Relaxed structures: Ru2Cu3Al5

In Ru2Cu3Al5, one Al atom in 20 (next to 6 Al and 8 Ru) was replaced by Zn or Sn. All runs used one cell of 40 atoms, in which the atoms and the lattice relaxed.

Zn substituting for Al (next to 6 Al and 8 Ru) in Ru2Cu3Al5 (P4/mmm), 1 in 20, relaxed in PBE:
{"group": "I4/mmm", "cell": {"a": 6.124, "c": 28.81}, "sites": [["Al", "2b", 0, 0, 0.5], ["Al", "4c", 0, 0.5, 0], ["Al", "4e", 0, 0, 0.0973], ["Al", "4e", 0, 0, 0.1997], ["Al", "4e", 0, 0, 0.3005], ["Al", "4e", 0, 0, 0.4025], ["Al", "8g", 0, 0.5, 0.0977], ["Al", "8g", 0, 0.5, 0.1996], ["Cu", "8f", 0.25, 0.25, 0.25], ["Cu", "16m", 0.2497, 0.2497, 0.1511], ["Ru", "16m", 0.2495, 0.2495, 0.4474], ["Zn", "2a", 0, 0, 0]]}

Sn substituting for Al (next to 6 Al and 8 Ru) in Ru2Cu3Al5 (P4/mmm), 1 in 20, relaxed in PBE:
{"group": "I4/mmm", "cell": {"a": 6.163, "c": 28.788}, "sites": [["Al", "2b", 0, 0, 0.5], ["Al", "4c", 0, 0.5, 0], ["Al", "4e", 0, 0, 0.1002], ["Al", "4e", 0, 0, 0.2003], ["Al", "4e", 0, 0, 0.2997], ["Al", "4e", 0, 0, 0.4008], ["Al", "8g", 0, 0.5, 0.0987], ["Al", "8g", 0, 0.5, 0.2002], ["Cu", "8f", 0.25, 0.25, 0.25], ["Cu", "16m", 0.2495, 0.2495, 0.3478], ["Ru", "16m", 0.2477, 0.2477, 0.4459], ["Sn", "2a", 0, 0, 0]]}
